Relaxed structures: Sn3SiC4

One point defect at a time was put into Sn3SiC4: C vacancy; Sn-on-Si antisite. The perfect cell has 32 atoms. Its lattice was held, and the atoms relaxed.

A neutral C vacancy in Sn3SiC4 (P-43m), 32-atom cell, relaxed in LDA:
{"group": "R3m", "cell": {"a": 13.639, "c": 8.352}, "sites": [["C", "9b", 0.0011, 0.5005, 0.0209], ["C", "9b", 0.091, 0.1819, 0.6564], ["C", "9b", 0.1542, 0.0771, 0.3284], ["C", "18c", 0.0925, 0.4122, 0.6589], ["Si", "3a", 0, 0, 0.2685], ["Si", "9b", 0.1669, 0.3339, 0.5826], ["Sn", "9b", 0.0779, 0.1557, 0.9135], ["Sn", "9b", 0.1676, 0.0838, 0.5854], ["Sn", "18c", 0.0837, 0.416, 0.916]]}

A neutral Sn-on-Si antisite in Sn3SiC4 (P-43m), 32-atom cell, relaxed in LDA:
{"group": "I-43m", "cell": {"a": 9.644}, "sites": [["C", "8c", 0.1282, 0.1282, 0.8718], ["C", "24g", 0.113, 0.113, 0.3851], ["Si", "6b", 0, 0, 0.5], ["Sn", "2a", 0, 0, 0], ["Sn", "24g", 0.0003, 0.2536, 0.2536]]}
